Computed properties of Lu2Os2O7 (Fd-3m)

This crystal was modelled from Lu2Ru2O7 (Fd-3m) by replacing Ru by Os.

How was it computed?
r2SCAN: meta-GGA DFT (VASP), gave the structure
PBEsol: plane-wave DFT (VASP), relaxed for itself
MACE-MPA-0: machine-learned potential, relaxed for itself

Computing times, on virtual CPUs of a shared Intel Xeon server
Method | k-points | One run
r2SCAN (VASP) | 6×6×6 | 19 min on 16 CPUs
PBEsol (VASP) | 6×6×6 | 3.4 min on 8 CPUs
rSCAN (VASP) | 6×6×6 | 12 min on 12 CPUs
MVS (VASP) | 6×6×6 | 35 min on 8 CPUs
MACE-MPA-0 | n/a | under 1 s on 1 CPU
One run is the wall time to compute the 22-atom cell from scratch, at fixed geometry with those k-points, plus any analysis of its bands, orbitals and charges, which differs between methods.

r2SCAN tends to overstate a metal's moments. r2SCAN often misses the gap of magnetic compounds like this one. Optical values are for the mean permittivity over polarisations, from direct transitions, broadened by 0.1 eV or more, and lack excitons, local fields and phonons. They have a k-mesh of their own (8×8×8), which can leave them a few per cent off. Free electrons have Gaussian fillings of 0.2 eV here, and an assumed damping of 0.1 eV. In tests on transparent crystals, the index at 589 nm was typically 11% too high in PBEsol and 6% too high in r2SCAN. In tests on known metals, the reflectance of orange or red light was typically 5 points off, but up to 30 in coloured ones such as copper and gold. Where d or f shells are partly filled, semilocal DFT can put their empty levels several eV too low, or make an insulator a metal, and the spectrum is then far off. In tests on known crystals, the index and extinction at 193 nm were typically 0.1 off, and at times 0.6. Bulk Lu2Os2O7 was computed with parallel spins. At its relaxed geometry under PBEsol, one antiparallel start ends within 15 meV per magnetic atom, so the true order is left open. That test may not hold for r2SCAN, which finds much larger moments. A review of the runs doubts the spin moment per atom and formation energy from rSCAN (VASP), as the run may have ended in a false, metastable or unconverged electronic or spin state.

What does the calculation predict?
Formation energy (eV/atom): r2SCAN gives −2.318, MACE-MPA-0 gives −2.293
Spin moment per atom (μB): r2SCAN gives 0.36, PBEsol gives 0.07
Volume per atom (Å³): r2SCAN gives 11.80, MACE-MPA-0 gives 11.96
Reflectance at 589 nm (%): r2SCAN gives 16.4
Refractive index at 589 nm: r2SCAN gives 2.36
Extinction coefficient at 193 nm: r2SCAN gives 0.78

It has no band gap in r2SCAN, and the states at the Fermi level are mainly Os d.

What is known of its stability?
At 0 K, MACE-MPA-0 finds no imaginary vibration at the zone centre.

Where are the atoms?
{"space_group": "Fd-3m (No. 227, origin choice 1)", "abc_angstrom": [10.126, 10.126, 10.126], "angles": [90, 90, 90], "sites": [["O", "8a", 0, 0, 0], ["O", "48f", 0, 0, 0.2827], ["Os", "16d", 0.125, 0.125, 0.625], ["Lu", "16c", 0.125, 0.125, 0.125]]}